Sc4ZrLi5 (P4/mmm)

Sc4ZrLi5 was built from Sc4ZrZn5 (P4/mmm) by replacing Zn by Li.

How was it computed?
The geometry is from r2SCAN (500 eV cutoff) under symmetry constraints. Values from the hybrid HSE12s, PBEsol and the machine-learned potential PET-OMAD-S follow a separate relaxation.

Computing times, on virtual CPUs of a shared AMD EPYC server
Method | k-points | One run
r2SCAN | 9×9×2 | 40 s on 1 CPU
PBEsol | 9×9×2 | 20 s on 1 CPU
r2SCAN+D3(BJ) | 9×9×2 | 32 s on 1 CPU
HSE12s | 9×9×2 | 55 s on 4 CPUs
PET-OMAD-S | n/a | under 1 s on 1 CPU
One run is the wall time to compute the 10-atom cell from scratch, at fixed geometry with those k-points, plus any analysis of its bands, orbitals and charges, which differs between methods.

HSE12s tends to make a metal's bands too wide and its moments too large, so a GGA is often nearer to measurement. HSE12s is a refit of the screened hybrid HSE06, with more exact exchange of half the range. The density of states is a broadened average over interpolated bands, and can be 20% or more from the value at the Fermi level itself.

Where are the atoms?
The crystal is tetragonal (P4/mmm). Its primitive cell in extended XYZ format, in Å:
10
Lattice="3.462 0 0 0 3.462 0 0 0 17.355" pbc="T T T"
Sc 0 0 3.349
Sc 0 0 14.006
Sc 0 0 6.917
Sc 0 0 10.438
Li 1.731 1.731 8.678
Li 1.731 1.731 1.649
Li 1.731 1.731 15.706
Li 1.731 1.731 5.15
Li 1.731 1.731 12.206
Zr 0 0 0

What is known of its stability?
At 0 K, PBEsol finds no imaginary vibration at the zone centre. In r2SCAN it is unstable against its elements.

What does the calculation predict?
Property | r2SCAN | HSE12s | PBEsol | PET-OMAD-S
Formation energy (eV/atom) | 0.263 | n/a | 0.266 | 0.252
Volume per atom (Å³) | 20.80 | 20.82 | 20.04 | 19.78
Bulk modulus (GPa) | 40 | n/a | 41 | 39
Density of states at E_F (states/eV per atom) | 1.19 | 0.92 | 1.32 | n/a
Shear modulus (GPa) | 21 | n/a | 22 | 16
Debye temperature from elasticity (K) | 351 | n/a | 357 | 304
Highest phonon at Γ (cm⁻¹) | n/a | n/a | 383 | 388

It has no band gap in r2SCAN, and the states at the Fermi level are mainly Sc d. It has none in HSE12s either.